Relaxed structures: Sc2InN3

Films of Sc2InN3 with (100) faces were cut to different thicknesses. Each has the bulk's composition, and bare surfaces. Indices refer to the conventional cell of the ordered crystal (C2/m). On the cubic axes of the simpler crystal in which Sc and In aren't told apart, (100) is of the type {110}. The in-plane lattice was held at the bulk's, and all atoms relaxed.

The (100) surface of Sc2InN3 (C2/m), 4.8 Å film, relaxed in PBEsol (Quantum ESPRESSO):
12
Lattice="9.062 0 0 0 3.2159 0 0 0 16.1994" pbc="T T F"
In 9.027 0 6.457
N 2.308 0 6.599
Sc 4.495 0 6.645
N 6.685 0 6.599
N 4.496 1.608 7.976
Sc 2.231 1.608 8.1
Sc 6.762 1.608 8.1
N 9.027 1.608 8.223
N 2.153 0 9.601
N 6.839 0 9.601
Sc 9.028 0 9.555
In 4.496 0 9.742

The (100) surface of Sc2InN3 (C2/m), 9.6 Å film, relaxed in PBEsol (Quantum ESPRESSO):
24
Lattice="9.062 0 0 0 3.2159 0 0 0 20.9835" pbc="T T F"
N 2.288 0 6.607
Sc 4.505 0 6.632
N 6.706 0 6.609
In 9.033 0 6.605
N 4.5 1.608 7.925
Sc 2.188 1.608 7.991
Sc 6.813 1.608 7.991
N 9.029 1.608 8.173
N 2.205 0 9.667
In 4.506 0 9.729
N 6.806 0 9.706
Sc 9.012 0 9.758
Sc 6.742 1.608 11.226
In 2.186 1.608 11.254
N 4.487 1.608 11.317
N 8.947 1.608 11.278
N 6.725 0 12.81
Sc 4.503 0 12.993
Sc 8.941 0 12.993
N 2.192 0 13.059
Sc 2.187 1.608 14.352
N 4.403 1.608 14.377
In 6.721 1.608 14.378
N 9.048 1.608 14.375

The (100) surface of Sc2InN3 (C2/m), 14.4 Å film, relaxed in PBEsol (Quantum ESPRESSO):
36
Lattice="9.062 0 0 0 3.2159 0 0 0 25.7676" pbc="T T F"
N 2.283 0 6.61
Sc 4.504 0 6.625
N 6.712 0 6.607
In 9.033 0 6.597
N 4.5 1.608 7.922
Sc 2.193 1.608 8.007
Sc 6.807 1.608 8.003
N 9.029 1.608 8.188
N 2.216 0 9.669
In 4.508 0 9.718
N 6.801 0 9.692
Sc 9.004 0 9.728
In 2.184 1.608 11.307
N 4.514 1.608 11.342
Sc 6.745 1.608 11.265
N 8.935 1.608 11.305
N 6.732 0 12.804
Sc 4.461 0 12.884
Sc 8.992 0 12.884
N 2.191 0 12.964
N 4.408 1.608 14.425
Sc 2.177 1.608 14.503
In 6.739 1.608 14.461
N 9.05 1.608 14.463
Sc 8.98 0 16.04
N 2.122 0 16.075
In 4.415 0 16.05
N 6.707 0 16.099
N 8.955 1.608 17.58
Sc 2.116 1.608 17.765
N 4.422 1.608 17.845
Sc 6.729 1.608 17.761
Sc 4.418 0 19.143
N 2.211 0 19.161
N 6.639 0 19.157
In 8.952 0 19.171
